Relaxed structures: CaAl2HfO6

A uniaxial stress strained CaAl2HfO6 along [100]. Positive strain is tensile. Indices refer to the conventional cell of the ordered crystal (Imm2). The atoms and the rest of the lattice relaxed, so that the only stress is the imposed one.

CaAl2HfO6 (Imm2), -1.2% uniaxial strain along [100], relaxed in PBEsol (VASP):
{"group": "Imm2", "cell": {"a": 5.147, "b": 7.415, "c": 5.141}, "sites": [["Al", "4d", 0, 0.2442, 0.4992], ["Ca", "2a", 0, 0, 0.9885], ["Hf", "2b", 0, 0.5, 0.0361], ["O", "2a", 0, 0, 0.4133], ["O", "2b", 0, 0.5, 0.6369], ["O", "8e", 0.2332, 0.3113, 0.2317]]}

CaAl2HfO6 (Imm2), +1.2% uniaxial strain along [100], relaxed in PBEsol (VASP):
{"group": "Imm2", "cell": {"a": 5.272, "b": 7.376, "c": 5.118}, "sites": [["Al", "4d", 0, 0.2435, 0.5002], ["Ca", "2a", 0, 0, 0.0131], ["Hf", "2b", 0, 0.5, 0.9617], ["O", "2a", 0, 0, 0.5864], ["O", "2b", 0, 0.5, 0.3613], ["O", "8e", 0.2313, 0.3112, 0.7692]]}

CaAl2HfO6 (Imm2), +2.4% uniaxial strain along [100], relaxed in PBEsol (VASP):
{"group": "Imm2", "cell": {"a": 5.334, "b": 7.358, "c": 5.108}, "sites": [["Al", "4d", 0, 0.2433, 0.5], ["Ca", "2a", 0, 0, 0.9862], ["Hf", "2b", 0, 0.5, 0.0394], ["O", "2a", 0, 0, 0.4138], ["O", "2b", 0, 0.5, 0.6396], ["O", "8e", 0.2304, 0.3112, 0.2303]]}

CaAl2HfO6 (Imm2), +2.4% uniaxial strain along [100], other dimensions held, relaxed in PBEsol (VASP):
{"group": "Imm2", "cell": {"a": 5.334, "b": 7.395, "c": 5.129}, "sites": [["Al", "4d", 0, 0.2429, 0.4997], ["Ca", "2a", 0, 0, 0.9862], ["Hf", "2b", 0, 0.5, 0.0398], ["O", "2a", 0, 0, 0.4133], ["O", "2b", 0, 0.5, 0.6409], ["O", "8e", 0.2304, 0.3117, 0.2301]]}
